Computed properties of CsKRb2Br4F4 (Amm2)

This crystal was modelled from CsRbBr2F2 (I4mm) by replacing 50% of the Cs by K in an ordered pattern.

The geometry is from r2SCAN (500 eV cutoff) under symmetry constraints. Single-point runs followed with the hybrid HSE06. Values from PBEsol follow a separate relaxation.

Computing times, on virtual CPUs of a shared AMD EPYC server
Method | k-points | One run
r2SCAN | 4×4×4 | 77 s on 1 CPU
PBEsol | 4×4×4 | 53 s on 1 CPU
r2SCAN+D4 | 4×4×4 | 52 s on 1 CPU
HSE06 | 2×2×2 | 47 s on 1 CPU
HSE12s | 2×2×2 | 52 s on 1 CPU
One run is the wall time to compute the 12-atom cell from scratch, at fixed geometry with those k-points, plus any analysis of its bands, orbitals and charges, which differs between methods.

The formation energy's elemental references include the Br2 molecule.

Band gap (eV): r2SCAN gives 2.57, HSE06 gives 3.54, PBEsol gives 2.26
Formation energy (eV/atom): r2SCAN gives −2.009, PBEsol gives −1.885
Volume per atom (Å³): r2SCAN gives 27.32, PBEsol gives 26.74
Mean static permittivity: r2SCAN gives 11.3
Bulk modulus (GPa): PBEsol gives 21

In r2SCAN the gap is indirect; the valence edge is mainly Br p; the conduction edge is mainly Br p.

At 0 K, r2SCAN finds no imaginary vibration at the zone centre, though the machine-learned potential SevenNet-0 finds it unstable against strain. Its r2SCAN energy of mixing from CsRbBr2F2 and KRbBr2F2 in the I4mm structure is +8 meV/atom.

data_CsKRb2Br4F4
_symmetry_space_group_name_H-M 'Amm2'
_symmetry_Int_Tables_number 38
_cell_length_a 5.769
_cell_length_b 5.769
_cell_length_c 19.703
_cell_angle_alpha 90
_cell_angle_beta 90
_cell_angle_gamma 90
loop_
_atom_site_label
_atom_site_fract_x
_atom_site_fract_y
_atom_site_fract_z
F1 0 0 0.4834
F2 0.5 0 0.9778
F3 0.5 0 0.3497
F4 0 0 0.8597
Br1 0.5 0 0.1067
Br2 0 0 0.6105
Br3 0.5 0 0.2275
Br4 0 0 0.7311
Rb1 0 0 0.3422
Rb2 0.5 0 0.8398
K1 0 0 0.9917
Cs1 0.5 0 0.4973